In2Al2AsP2Sb (Pm)

In2Al2AsP2Sb was built from In2Al2P3Sb (Amm2; itself made from InP by substitution) by replacing 33.3% of the P by As in an ordered pattern.

How was it computed?
PBEsol: plane-wave DFT (VASP), gave the structure
G0W0@PBE: many-body GW (VASP), at the PBEsol geometry
PET-OMAD-S: machine-learned potential, relaxed for itself

Computing times, on virtual CPUs of a shared server
Method | k-points | One run
PBEsol (VASP) | 7×4×4 | not given
r2SCAN (VASP) | 7×4×4 | not given
HSE06@PBE (GPAW) | 4×2×2 | 3.1 min on 2 CPUs
G0W0@PBE (VASP) | 3×2×2 | not given
PET-OMAD-S | n/a | under 1 s on 1 CPU
One run is the wall time to compute the 8-atom cell from scratch, at fixed geometry with those k-points, plus any analysis of its bands, orbitals and charges, which differs between methods.

The G0W0@PBE gap is rough, as its k-mesh is coarse. The formation energy's elemental references include orthorhombic P.

Where are the atoms?
Monoclinic, Pm (No. 6), with a = 7.204 Å, b = 4.169 Å, c = 7.218 Å, β = 109.6°
Al 1b (0.507, 1/2, 0.480), 1b (0.002, 1/2, 0.010)
As 1b (0.866, 1/2, 0.638)
P 1a (0.886, 0, 0.115), 1b (0.364, 1/2, 0.132)
In 1a (0.507, 0, 0.019), 1a (0.983, 0, 0.489)
Sb 1a (0.384, 0, 0.616)

What does the calculation predict?
Property | Method and value
Band gap (eV) | PBEsol gives 0.35, G0W0@PBE gives 1.02
Formation energy (eV/atom) | PBEsol gives −0.235, PET-OMAD-S gives −0.240
Volume per atom (Å³) | PBEsol gives 25.53, PET-OMAD-S gives 25.49
Bulk modulus (GPa) | PBEsol gives 64, PET-OMAD-S gives 61

In PBEsol the gap is direct; the valence edge is mainly Sb p and As p. The tight-binding model GFN1-xTB has no result, as it failed a test of convergence.

What is known of its stability?
At 0 K, PBEsol finds no imaginary vibration at the zone centre. Its PBEsol energy of mixing from In2Al2P3Sb and In2Al2As3Sb in the Amm2 structure is +5 meV/atom.